Relaxed structures: Sr2Pt4Zn3Ga

In Sr2Pt4Zn3Ga, one Pt atom in 12 (site 1 of 3) was replaced by Mn, Co or Cu. All runs used one cell of 30 atoms, in which the atoms and the lattice relaxed.

Sr2Pt4Zn3Ga (C222), relaxed in PBEsol:
{"group": "C222", "cell": {"a": 5.994, "b": 6.008, "c": 10.576}, "sites": [["Ga", "2d", 0, 0, 0.5], ["Pt", "2a", 0, 0, 0], ["Pt", "2b", 0, 0.5, 0], ["Pt", "4k", 0.25, 0.25, 0.6303], ["Sr", "4k", 0.25, 0.25, 0.242], ["Zn", "2c", 0, 0.5, 0.5], ["Zn", "4k", 0.25, 0.25, 0.8683]]}

Mn substituting for Pt (site 1 of 3) in Sr2Pt4Zn3Ga (C222), 1 in 12, spin-polarized, relaxed in PBEsol:
{"group": "C222", "cell": {"a": 5.884, "b": 18.563, "c": 10.516}, "sites": [["Ga", "2d", 0, 0, 0.5], ["Ga", "4h", 0, 0.3244, 0.5], ["Mn", "2a", 0, 0, 0], ["Pt", "2b", 0, 0.5, 0], ["Pt", "4g", 0, 0.1481, 0], ["Pt", "4g", 0, 0.3477, 0], ["Pt", "4k", 0.25, 0.25, 0.3495], ["Pt", "8l", 0.2489, 0.0879, 0.6171], ["Sr", "4k", 0.25, 0.25, 0.7744], ["Sr", "8l", 0.2498, 0.4121, 0.254], ["Zn", "2c", 0, 0.5, 0.5], ["Zn", "4h", 0, 0.1766, 0.5], ["Zn", "4k", 0.25, 0.25, 0.0992], ["Zn", "8l", 0.2454, 0.4237, 0.8522]]}

Mn substituting for Pt (site 1 of 3) in Sr2Pt4Zn3Ga (C222), 1 in 12, spin-polarized, relaxed in r2SCAN:
{"group": "C222", "cell": {"a": 5.956, "b": 18.813, "c": 10.501}, "sites": [["Ga", "2d", 0, 0, 0.5], ["Ga", "4h", 0, 0.3249, 0.5], ["Mn", "2a", 0, 0, 0], ["Pt", "2b", 0, 0.5, 0], ["Pt", "4g", 0, 0.149, 0], ["Pt", "4g", 0, 0.3465, 0], ["Pt", "4k", 0.25, 0.25, 0.3524], ["Pt", "8l", 0.249, 0.0877, 0.6159], ["Sr", "4k", 0.25, 0.25, 0.7723], ["Sr", "8l", 0.2499, 0.088, 0.2547], ["Zn", "2c", 0, 0.5, 0.5], ["Zn", "4h", 0, 0.1761, 0.5], ["Zn", "4k", 0.25, 0.25, 0.0998], ["Zn", "8l", 0.2422, 0.4221, 0.8532]]}

Mn substituting for Pt (site 1 of 3) in Sr2Pt4Zn3Ga (C222), 1 in 12, spin-polarized, relaxed in HSE06:
{"group": "C222", "cell": {"a": 5.942, "b": 19.269, "c": 10.476}, "sites": [["Ga", "2d", 0, 0, 0.5], ["Ga", "4h", 0, 0.3235, 0.5], ["Mn", "2a", 0, 0, 0], ["Pt", "2b", 0, 0.5, 0], ["Pt", "4g", 0, 0.1469, 0], ["Pt", "4g", 0, 0.3483, 0], ["Pt", "4k", 0.25, 0.25, 0.3497], ["Pt", "8l", 0.2483, 0.0885, 0.611], ["Sr", "4k", 0.25, 0.25, 0.7736], ["Sr", "8l", 0.2487, 0.0896, 0.2562], ["Zn", "2c", 0, 0.5, 0.5], ["Zn", "4h", 0, 0.1778, 0.5], ["Zn", "4k", 0.25, 0.25, 0.0927], ["Zn", "8l", 0.2382, 0.4216, 0.8498]]}

Co substituting for Pt (site 1 of 3) in Sr2Pt4Zn3Ga (C222), 1 in 12, relaxed in PBEsol:
{"group": "C222", "cell": {"a": 5.974, "b": 18.184, "c": 10.46}, "sites": [["Co", "2a", 0, 0, 0], ["Ga", "2d", 0, 0, 0.5], ["Ga", "4h", 0, 0.3291, 0.5], ["Pt", "2b", 0, 0.5, 0], ["Pt", "4g", 0, 0.1572, 0], ["Pt", "4g", 0, 0.3428, 0], ["Pt", "4k", 0.25, 0.25, 0.3594], ["Pt", "8l", 0.249, 0.0854, 0.6252], ["Sr", "4k", 0.25, 0.25, 0.7704], ["Sr", "8l", 0.2465, 0.4147, 0.2451], ["Zn", "2c", 0, 0.5, 0.5], ["Zn", "4h", 0, 0.1715, 0.5], ["Zn", "4k", 0.25, 0.25, 0.1134], ["Zn", "8l", 0.2396, 0.0756, 0.8646]]}

Co substituting for Pt (site 1 of 3) in Sr2Pt4Zn3Ga (C222), 1 in 12, relaxed in r2SCAN:
{"group": "C222", "cell": {"a": 6.056, "b": 18.437, "c": 10.396}, "sites": [["Co", "2a", 0, 0, 0], ["Ga", "2d", 0, 0, 0.5], ["Ga", "4h", 0, 0.3298, 0.5], ["Pt", "2b", 0, 0.5, 0], ["Pt", "4g", 0, 0.1582, 0], ["Pt", "4g", 0, 0.3418, 0], ["Pt", "4k", 0.25, 0.25, 0.3627], ["Pt", "8l", 0.249, 0.0851, 0.6239], ["Sr", "4k", 0.25, 0.25, 0.7684], ["Sr", "8l", 0.2467, 0.4151, 0.2446], ["Zn", "2c", 0, 0.5, 0.5], ["Zn", "4h", 0, 0.1708, 0.5], ["Zn", "4k", 0.25, 0.25, 0.1137], ["Zn", "8l", 0.2397, 0.0761, 0.867]]}

Co substituting for Pt (site 1 of 3) in Sr2Pt4Zn3Ga (C222), 1 in 12, relaxed in HSE06:
{"group": "C222", "cell": {"a": 6.121, "b": 18.636, "c": 10.346}, "sites": [["Co", "2a", 0, 0, 0], ["Ga", "2d", 0, 0, 0.5], ["Ga", "4h", 0, 0.3309, 0.5], ["Pt", "2b", 0, 0.5, 0], ["Pt", "4g", 0, 0.1603, 0], ["Pt", "4g", 0, 0.3398, 0], ["Pt", "4k", 0.25, 0.25, 0.3666], ["Pt", "8l", 0.249, 0.0845, 0.6235], ["Sr", "4k", 0.25, 0.25, 0.7666], ["Sr", "8l", 0.2475, 0.4157, 0.2418], ["Zn", "2c", 0, 0.5, 0.5], ["Zn", "4h", 0, 0.1696, 0.5], ["Zn", "4k", 0.25, 0.25, 0.1164], ["Zn", "8l", 0.2414, 0.0774, 0.8699]]}

Cu substituting for Pt (site 1 of 3) in Sr2Pt4Zn3Ga (C222), 1 in 12, relaxed in PBEsol:
{"group": "C222", "cell": {"a": 5.999, "b": 17.93, "c": 10.594}, "sites": [["Cu", "2a", 0, 0, 0], ["Ga", "2d", 0, 0, 0.5], ["Ga", "4h", 0, 0.332, 0.5], ["Pt", "2b", 0, 0.5, 0], ["Pt", "4g", 0, 0.1627, 0], ["Pt", "4g", 0, 0.3378, 0], ["Pt", "4k", 0.25, 0.25, 0.3651], ["Pt", "8l", 0.2485, 0.0838, 0.6298], ["Sr", "4k", 0.25, 0.25, 0.7612], ["Sr", "8l", 0.2464, 0.4151, 0.2463], ["Zn", "2c", 0, 0.5, 0.5], ["Zn", "4h", 0, 0.1686, 0.5], ["Zn", "4k", 0.25, 0.25, 0.1256], ["Zn", "8l", 0.2453, 0.0803, 0.8669]]}

Cu substituting for Pt (site 1 of 3) in Sr2Pt4Zn3Ga (C222), 1 in 12, relaxed in r2SCAN:
{"group": "C222", "cell": {"a": 6.088, "b": 18.277, "c": 10.48}, "sites": [["Cu", "2a", 0, 0, 0], ["Ga", "2d", 0, 0, 0.5], ["Ga", "4h", 0, 0.3306, 0.5], ["Pt", "2b", 0, 0.5, 0], ["Pt", "4g", 0, 0.1598, 0], ["Pt", "4g", 0, 0.3403, 0], ["Pt", "4k", 0.25, 0.25, 0.3641], ["Pt", "8l", 0.2486, 0.0845, 0.6257], ["Sr", "4k", 0.25, 0.25, 0.764], ["Sr", "8l", 0.2467, 0.4146, 0.2474], ["Zn", "2c", 0, 0.5, 0.5], ["Zn", "4h", 0, 0.17, 0.5], ["Zn", "4k", 0.25, 0.25, 0.1184], ["Zn", "8l", 0.2459, 0.0792, 0.8662]]}

Cu substituting for Pt (site 1 of 3) in Sr2Pt4Zn3Ga (C222), 1 in 12, relaxed in HSE06:
{"group": "C222", "cell": {"a": 6.102, "b": 18.317, "c": 10.593}, "sites": [["Cu", "2a", 0, 0, 0], ["Ga", "2d", 0, 0, 0.5], ["Ga", "4h", 0, 0.3303, 0.5], ["Pt", "2b", 0, 0.5, 0], ["Pt", "4g", 0, 0.1593, 0], ["Pt", "4g", 0, 0.3407, 0], ["Pt", "4k", 0.25, 0.25, 0.3633], ["Pt", "8l", 0.2484, 0.0845, 0.6253], ["Sr", "4k", 0.25, 0.25, 0.7642], ["Sr", "8l", 0.2469, 0.4142, 0.2483], ["Zn", "2c", 0, 0.5, 0.5], ["Zn", "4h", 0, 0.1704, 0.5], ["Zn", "4k", 0.25, 0.25, 0.1178], ["Zn", "8l", 0.2484, 0.0799, 0.8646]]}
